Relaxed structures from a DFT study of As on O's site in Ga2O3 (C2/m); threefold (two tetrahedral Ga neighbors) O site

They can include metastable forms, forms that only their symmetry keeps from distorting, and reference structures, such as a clean host or a free molecule. Many lattices were held, and may come from another functional.

A supercell with the defect (1 As, 36 Ga and 53 O atoms, charge +1), relaxed in r2SCAN:
90
Lattice="0 9.1397 0 7.5287 4.5699 -5.651 -10.8849 0 -5.6579" pbc="T T T"
O -3.619 6.098 -9.915
O -3.611 9.138 -9.928
O -3.618 12.178 -9.916
Ga -2.639 4.569 -9.619
Ga -2.62 7.619 -9.633
Ga -2.62 10.658 -9.634
O -5.902 4.57 -9.128
O 0.073 6.13 -9.141
O -5.876 7.649 -9.075
O 0.139 9.14 -9.117
O -5.875 10.63 -9.075
O 0.072 12.149 -9.143
O -2.222 4.568 -7.826
O -2.193 7.615 -7.84
O -2.194 10.66 -7.84
Ga 0.461 6.291 -7.369
Ga 0.464 11.993 -7.371
Ga -5.481 4.569 -7.344
Ga -5.456 7.634 -7.303
Ga 0.646 9.141 -7.341
Ga -5.456 10.643 -7.303
O 1.671 7.667 -7.085
O 1.672 10.615 -7.083
O -4.501 3.047 -7.016
O -4.501 6.092 -7.016
Ga 4 4.565 -6.889
O -4.472 9.139 -6.915
Ga -8.663 1.525 -6.715
Ga -2.626 3.036 -6.687
Ga -8.685 4.567 -6.709
Ga -2.626 6.1 -6.686
Ga -8.663 7.611 -6.716
Ga 3.603 7.633 -6.674
Ga -2.557 9.138 -6.676
Ga 3.603 10.642 -6.675
As 1.727 4.573 -6.592
O -6.796 1.506 -6
O -0.783 2.995 -5.978
O -6.799 4.568 -6.023
O 5.627 4.568 -6.003
O -0.784 6.142 -5.976
O -6.796 7.631 -6.001
O 5.54 7.644 -5.994
O -0.673 9.138 -5.999
O 5.539 10.633 -5.995
O -8.859 3.056 -5.343
O -2.799 4.569 -5.269
O -8.859 6.081 -5.344
O -2.763 7.643 -5.267
O -8.871 9.139 -5.322
O 3.443 9.139 -5.297
O -2.763 10.637 -5.268
O 3.539 6.234 -5.248
O 3.539 12.043 -5.248
O 1.285 4.566 -4.705
Ga -6.991 3.06 -4.641
Ga -0.954 4.569 -4.629
Ga -6.991 6.078 -4.642
Ga 5.372 6.133 -4.568
Ga -0.847 7.619 -4.588
Ga -7.019 9.139 -4.597
Ga 5.361 9.139 -4.607
Ga -0.846 10.658 -4.589
Ga 5.373 12.146 -4.568
O -5.102 3.038 -4.254
O -5.102 6.098 -4.255
O 1.091 7.608 -4.308
O 1.091 10.667 -4.308
Ga -4.088 1.533 -3.977
Ga 2.188 2.969 -4.001
Ga 2.188 6.167 -4.001
Ga -4.09 7.604 -3.978
O -5.145 9.139 -4.006
Ga 2.087 9.137 -4.015
Ga -4.123 4.568 -3.945
O -1.09 3.077 -3.456
O -1.09 6.061 -3.456
O -1.157 9.139 -3.421
O -3.423 1.605 -2.255
O -3.425 7.528 -2.256
O 2.584 3.063 -2.235
O -3.556 4.567 -2.202
O 2.584 6.072 -2.235
O 2.549 9.138 -2.229
Ga -0.693 3.057 -1.661
Ga -0.692 6.08 -1.662
Ga -0.561 9.138 -1.68
O 0.334 4.568 -1.47
O 0.336 1.554 -1.398
O 0.336 7.583 -1.399

A supercell with the defect (1 As, 64 Ga and 95 O atoms, charge +1), relaxed in r2SCAN:
160
Lattice="0 -12.1863 0 10.8849 0 5.6579 -2.7817 -6.0931 11.3065" pbc="T T T"
O -0.26 -10.656 1.389
O -0.263 -7.61 1.383
O -0.263 -4.576 1.383
O -0.259 -1.53 1.389
Ga 0.726 -12.186 1.681
Ga 0.735 -9.129 1.665
Ga 0.736 -6.093 1.671
Ga 0.735 -3.057 1.665
O 3.494 -10.622 2.166
O 3.549 -7.601 2.192
O 3.548 -4.586 2.192
O 3.494 -1.564 2.166
O 1.149 -12.186 3.472
O 1.187 -9.14 3.453
O 1.191 -6.093 3.455
O 1.187 -3.045 3.454
Ga 3.851 -10.441 3.944
Ga 3.851 -1.743 3.944
Ga 4.023 -7.556 3.969
Ga 4.023 -4.629 3.969
O 5.036 -9.049 4.23
O 5.036 -3.136 4.23
O 5.064 -6.092 4.278
Ga 7.364 -12.189 4.4
Ga 0.746 -13.723 4.612
Ga 0.745 -10.649 4.612
Ga 6.966 -9.109 4.629
Ga 0.814 -7.611 4.615
Ga 6.977 -6.094 4.618
Ga 0.814 -4.575 4.615
Ga 6.965 -3.079 4.629
As 5.094 -12.185 4.72
O 2.594 -13.76 5.327
O 8.986 -12.187 5.297
O 2.594 -10.612 5.327
O 8.893 -9.106 5.311
O 2.702 -7.611 5.299
O 8.87 -6.093 5.307
O 2.702 -4.575 5.299
O 8.893 -3.08 5.311
O 0.58 -12.186 6.02
O 0.616 -9.117 6.027
O 6.802 -7.593 6.014
O 0.651 -6.093 6.019
O 6.802 -4.594 6.015
O 0.616 -3.069 6.027
O 6.893 -10.508 6.063
O 6.894 -1.678 6.062
O 4.65 -12.186 6.607
Ga 2.415 -12.186 6.671
Ga 8.729 -10.619 6.736
Ga 2.519 -9.129 6.71
Ga 8.709 -7.605 6.707
Ga 2.534 -6.093 6.699
Ga 8.709 -4.581 6.707
Ga 2.52 -3.057 6.71
Ga 8.73 -1.567 6.735
O -1.71 -13.722 7.025
O -1.71 -10.652 7.025
O 4.455 -9.141 7.005
O -1.706 -7.605 7.045
O 4.44 -6.093 7.035
O -1.706 -4.582 7.045
O 4.455 -3.044 7.005
Ga -0.716 -15.244 7.331
Ga 5.55 -13.789 7.313
Ga -0.752 -12.187 7.334
Ga 5.549 -10.582 7.313
Ga -0.716 -9.129 7.331
Ga 5.449 -7.607 7.302
Ga -0.687 -6.094 7.318
Ga 5.449 -4.578 7.302
O 8.334 -12.186 7.837
O 2.268 -13.679 7.852
O 2.268 -10.694 7.852
O 8.356 -9.107 7.889
O 2.193 -7.615 7.868
O 8.339 -6.093 7.871
O 2.193 -4.572 7.868
O 8.357 -3.079 7.889
O -0.174 -15.223 9.087
O 5.894 -13.689 9.089
O -0.193 -12.187 9.081
O 5.893 -10.683 9.089
O -0.174 -9.15 9.087
O 5.903 -7.62 9.087
O -0.211 -6.094 9.097
O 5.903 -4.566 9.087
Ga 2.669 -13.708 9.645
Ga 8.761 -12.186 9.627
Ga 2.669 -10.665 9.645
Ga 2.664 -7.613 9.641
Ga 8.795 -6.093 9.648
Ga 2.664 -4.573 9.641
Ga 8.787 -9.116 9.664
Ga 8.788 -3.07 9.664
O -2.439 -16.721 9.917
O 3.653 -15.234 9.928
O 9.752 -13.711 9.932
O 3.673 -12.186 9.885
O 9.751 -10.661 9.932
O 3.653 -9.138 9.928
O -2.439 -7.653 9.917
O 9.794 -7.607 9.958
O 3.643 -6.093 9.997
O 9.794 -4.579 9.958
Ga -0.573 -13.703 10.245
Ga -0.573 -10.67 10.245
Ga 5.569 -6.093 10.245
Ga -0.541 -16.743 10.253
Ga 5.557 -15.238 10.259
Ga 5.556 -12.186 10.288
Ga 5.557 -9.134 10.259
Ga -0.541 -7.63 10.254
O 7.432 -15.239 10.948
O 1.331 -13.703 10.94
O 7.437 -12.186 10.946
O 1.331 -10.67 10.94
O 7.432 -9.133 10.948
O 1.339 -16.765 10.961
O 1.338 -7.607 10.962
O 7.445 -6.093 10.952
O -0.732 -15.214 11.637
O -0.733 -12.186 11.639
O -0.732 -9.158 11.637
O 5.382 -13.714 11.659
O 5.382 -10.658 11.659
O 5.382 -7.605 11.657
O -0.739 -6.093 11.655
O 5.383 -4.581 11.657
Ga 1.15 -15.207 12.324
Ga 1.15 -12.186 12.334
Ga 1.15 -9.166 12.323
Ga 7.27 -13.715 12.358
Ga 7.27 -10.66 12.358
Ga 7.273 -7.613 12.361
Ga 1.126 -6.093 12.36
Ga 7.273 -4.574 12.361
O 3.052 -15.226 12.687
O 3.063 -12.186 12.676
O 3.052 -9.147 12.686
O 3.018 -6.093 12.906
Ga 4.058 -16.734 12.962
Ga 4.059 -13.706 12.991
Ga 4.059 -10.666 12.992
Ga 4.057 -7.638 12.961
O 6.933 -15.234 13.509
O 6.92 -12.187 13.509
O 6.933 -9.14 13.509
O 6.921 -6.094 13.538
O 4.664 -16.669 14.704
O 4.665 -7.706 14.703
O 4.557 -13.7 14.757
O 4.557 -10.673 14.757
Ga 7.407 -15.221 15.286
Ga 7.401 -12.187 15.287
Ga 7.406 -9.153 15.285
Ga 7.553 -6.094 15.269
O 8.414 -13.701 15.553
O 8.414 -10.672 15.553

A supercell with the defect (1 As, 36 Ga and 53 O atoms, charge +1), relaxed in HSE06:
90
Lattice="0 9.1259 0 7.529 4.563 -5.6313 -10.8985 0 -5.6559" pbc="T T T"
O -3.622 6.089 -9.912
O -3.611 9.125 -9.925
O -3.622 12.161 -9.912
Ga -2.652 4.562 -9.613
Ga -2.634 7.608 -9.628
Ga -2.634 10.643 -9.628
O -5.885 4.563 -9.117
O 0.107 6.119 -9.113
O -5.856 7.638 -9.061
O 0.164 9.127 -9.098
O -5.855 10.613 -9.061
O 0.106 12.135 -9.115
O -2.241 4.562 -7.826
O -2.212 7.605 -7.841
O -2.213 10.644 -7.841
Ga -5.473 4.563 -7.335
Ga 0.486 6.275 -7.346
Ga -5.448 7.623 -7.293
Ga 0.66 9.128 -7.327
Ga -5.448 10.628 -7.293
Ga 0.488 11.983 -7.349
O 1.674 7.657 -7.066
O 1.674 10.6 -7.065
O -4.499 3.042 -7.008
O -4.499 6.084 -7.008
Ga 4.024 4.563 -6.909
O -4.471 9.126 -6.911
Ga -8.664 1.523 -6.714
Ga -2.622 3.03 -6.691
Ga -8.685 4.562 -6.709
Ga -2.623 6.094 -6.69
Ga -8.664 7.602 -6.714
Ga 3.611 7.624 -6.663
Ga -2.554 9.125 -6.678
Ga 3.611 10.629 -6.664
As 1.757 4.566 -6.549
O -6.797 1.505 -6.007
O -0.779 2.996 -5.981
O -6.801 4.563 -6.031
O 5.63 4.563 -6.01
O -0.78 6.128 -5.98
O -6.797 7.621 -6.008
O 5.551 7.635 -5.994
O -0.671 9.126 -6.004
O 5.551 10.618 -5.995
O -8.855 3.05 -5.332
O -2.798 4.563 -5.257
O -8.856 6.075 -5.333
O -2.754 7.629 -5.261
O -8.866 9.126 -5.31
O 3.455 9.126 -5.279
O -2.754 10.623 -5.262
O 3.551 6.244 -5.226
O 3.552 12.007 -5.225
O 1.32 4.56 -4.693
Ga -6.989 3.056 -4.637
Ga -0.969 4.563 -4.621
Ga -6.989 6.071 -4.637
Ga 5.381 6.127 -4.556
Ga -0.839 7.608 -4.586
Ga -7.014 9.127 -4.594
Ga 5.372 9.126 -4.597
Ga -0.838 10.644 -4.586
Ga 5.381 12.125 -4.556
O -5.098 3.036 -4.264
O -5.098 6.09 -4.264
O 1.102 7.598 -4.304
O 1.102 10.65 -4.303
Ga -4.091 1.535 -3.993
Ga 2.199 2.956 -3.994
Ga 2.2 6.167 -3.994
Ga -4.092 7.592 -3.992
O -5.13 9.127 -4.034
Ga 2.09 9.125 -4.014
Ga -4.132 4.563 -3.95
O -1.061 3.075 -3.453
O -1.061 6.051 -3.453
O -1.131 9.126 -3.419
O -3.437 1.607 -2.274
O -3.439 7.52 -2.273
O 2.578 3.058 -2.234
O -3.573 4.563 -2.211
O 2.579 6.066 -2.234
O 2.542 9.125 -2.231
Ga -0.67 3.054 -1.661
Ga -0.67 6.072 -1.661
Ga -0.539 9.126 -1.682
O 0.347 4.563 -1.459
O 0.348 1.552 -1.396
O 0.348 7.574 -1.397

A supercell with the defect (1 As, 36 Ga and 53 O atoms, charge +1), relaxed in PBEsol:
90
Lattice="0 9.148 0 7.5225 4.574 -5.6366 -10.8866 0 -5.6577" pbc="T T T"
O -3.614 6.104 -9.908
O -3.605 9.146 -9.92
O -3.614 12.189 -9.909
Ga -2.638 4.573 -9.612
Ga -2.618 7.626 -9.627
Ga -2.618 10.668 -9.628
O -5.902 4.575 -9.127
O 0.063 6.139 -9.133
O -5.878 7.656 -9.07
O 0.134 9.15 -9.109
O -5.877 10.641 -9.07
O 0.062 12.16 -9.135
O -2.208 4.572 -7.823
O -2.178 7.621 -7.837
O -2.181 10.669 -7.838
Ga 0.473 6.296 -7.365
Ga 0.477 12.01 -7.369
Ga -5.47 4.574 -7.346
Ga -5.444 7.642 -7.303
Ga 0.655 9.152 -7.337
Ga -5.443 10.654 -7.302
O 1.677 7.676 -7.082
O 1.677 10.628 -7.081
O -4.493 3.051 -7.015
O -4.493 6.098 -7.016
Ga 4.03 4.573 -6.903
O -4.467 9.148 -6.902
Ga -8.651 1.528 -6.722
Ga -2.617 3.039 -6.689
Ga -8.676 4.573 -6.717
Ga -2.618 6.106 -6.688
Ga -8.651 7.618 -6.722
Ga 3.608 7.641 -6.67
Ga -2.548 9.146 -6.68
Ga 3.608 10.655 -6.671
As 1.756 4.58 -6.596
O -6.784 1.507 -6
O -0.772 2.998 -5.977
O -6.789 4.573 -6.026
O 5.643 4.573 -5.996
O -0.775 6.147 -5.975
O -6.785 7.639 -6.001
O 5.547 7.651 -5.986
O -0.665 9.147 -5.995
O 5.546 10.645 -5.986
O -8.851 6.087 -5.351
O -8.85 3.06 -5.35
O -2.79 4.574 -5.27
O -2.757 7.651 -5.269
O -8.862 9.149 -5.328
O 3.45 9.148 -5.292
O -2.757 10.647 -5.27
O 3.544 6.239 -5.249
O 3.545 12.057 -5.249
O 1.293 4.57 -4.7
Ga -6.981 3.065 -4.641
Ga -0.94 4.574 -4.627
Ga -6.982 6.085 -4.642
Ga 5.379 6.14 -4.56
Ga -0.84 7.627 -4.585
Ga -7.013 9.149 -4.595
Ga 5.366 9.148 -4.598
Ga -0.838 10.669 -4.586
Ga 5.379 12.157 -4.56
O -5.092 3.043 -4.257
O -5.092 6.105 -4.257
O 1.1 7.616 -4.306
O 1.101 10.676 -4.306
Ga -4.083 1.537 -3.981
Ga 2.196 2.971 -4
Ga 2.195 6.173 -3.999
Ga -4.084 7.612 -3.98
O -5.141 9.149 -3.975
Ga 2.092 9.146 -4.013
Ga -4.115 4.574 -3.948
O -1.084 3.081 -3.458
O -1.084 6.068 -3.458
O -1.156 9.149 -3.421
O -3.394 1.616 -2.268
O -3.397 7.531 -2.268
O 2.604 3.066 -2.237
O -3.538 4.574 -2.208
O 2.605 6.078 -2.237
O 2.565 9.146 -2.23
Ga -0.679 3.061 -1.666
Ga -0.679 6.087 -1.666
Ga -0.535 9.148 -1.687
O 0.346 4.574 -1.48
O 0.349 1.56 -1.403
O 0.35 7.589 -1.404
